Relaxed structures: ZrMnZn4

In ZrMnZn4, a fraction x of the Zn atoms was replaced by Cu. Every composition used one cell of 6 atoms with 4 of these sites, and the atoms and the lattice relaxed.

ZrMnZn4 (F-43m), spin-polarized, relaxed in PBEsol (VASP):
{"group": "F-43m", "cell": {"a": 7.003}, "sites": [["Mn", "4c", 0.25, 0.25, 0.25], ["Zn", "16e", 0.1243, 0.1243, 0.6243], ["Zr", "4a", 0, 0, 0]]}

ZrMnZn4 (F-43m), spin-polarized, relaxed in LDA (our DFT code):
{"group": "F-43m", "cell": {"a": 6.896}, "sites": [["Mn", "4c", 0.25, 0.25, 0.25], ["Zn", "16e", 0.1242, 0.1242, 0.6242], ["Zr", "4a", 0, 0, 0]]}

ZrMnZn3Cu (R3m), spin-polarized, relaxed in LDA (our DFT code):
{"group": "R3m", "cell": {"a": 4.885, "c": 11.78}, "sites": [["Cu", "3a", 0, 0, 0.6252], ["Mn", "3a", 0, 0, 0.2487], ["Zn", "9b", 0.0029, 0.5015, 0.1253], ["Zr", "3a", 0, 0, 0.0002]]}

ZrMnZn3Cu (R3m), spin-polarized, relaxed in r2SCAN (our DFT code):
{"group": "R3m", "cell": {"a": 5.018, "c": 12.148}, "sites": [["Cu", "3a", 0, 0, 0.3748], ["Mn", "3a", 0, 0, 0.7501], ["Zn", "9b", 0.1679, 0.3358, 0.2082], ["Zr", "3a", 0, 0, 0.0005]]}

ZrMnZn2Cu2 (Imm2), spin-polarized, relaxed in LDA (our DFT code):
{"group": "Imm2", "cell": {"a": 4.838, "b": 4.86, "c": 6.817}, "sites": [["Cu", "4c", 0.2498, 0, 0.6253], ["Mn", "2b", 0, 0.5, 0.7478], ["Zn", "4d", 0, 0.2478, 0.3768], ["Zr", "2a", 0, 0, 0.998]]}

ZrMnZn2Cu2 (Imm2), spin-polarized, relaxed in r2SCAN (our DFT code):
{"group": "Imm2", "cell": {"a": 4.976, "b": 4.989, "c": 6.971}, "sites": [["Cu", "4d", 0, 0.2507, 0.6252], ["Mn", "2b", 0, 0.5, 0.2482], ["Zn", "4c", 0.2489, 0, 0.3772], ["Zr", "2a", 0, 0, 0.9969]]}

ZrMnZnCu3 (R3m), spin-polarized, relaxed in PBEsol (VASP):
{"group": "R3m", "cell": {"a": 4.888, "c": 11.928}, "sites": [["Cu", "9b", 0.167, 0.3341, 0.2087], ["Mn", "3a", 0, 0, 0.7486], ["Zn", "3a", 0, 0, 0.3766], ["Zr", "3a", 0, 0, 0.9988]]}

ZrMnZnCu3 (R3m), spin-polarized, relaxed in LDA (our DFT code):
{"group": "R3m", "cell": {"a": 4.815, "c": 11.75}, "sites": [["Cu", "9b", 0.1672, 0.3345, 0.2087], ["Mn", "3a", 0, 0, 0.7483], ["Zn", "3a", 0, 0, 0.3768], ["Zr", "3a", 0, 0, 0.9987]]}

ZrMnZnCu3 (R3m), spin-polarized, relaxed in r2SCAN (our DFT code):
{"group": "R3m", "cell": {"a": 4.947, "c": 12.013}, "sites": [["Cu", "9b", 0.167, 0.3339, 0.2088], ["Mn", "3a", 0, 0, 0.7483], ["Zn", "3a", 0, 0, 0.3765], ["Zr", "3a", 0, 0, 0.9988]]}

ZrMnCu4 (F-43m), spin-polarized, relaxed in LDA (our DFT code):
{"group": "F-43m", "cell": {"a": 6.753}, "sites": [["Cu", "16e", 0.1244, 0.1244, 0.6244], ["Mn", "4c", 0.25, 0.25, 0.25], ["Zr", "4a", 0, 0, 0]]}

ZrMnCu4 (F-43m), spin-polarized, relaxed in r2SCAN (our DFT code):
{"group": "F-43m", "cell": {"a": 6.924}, "sites": [["Cu", "16e", 0.1244, 0.1244, 0.6244], ["Mn", "4c", 0.25, 0.25, 0.25], ["Zr", "4a", 0, 0, 0]]}
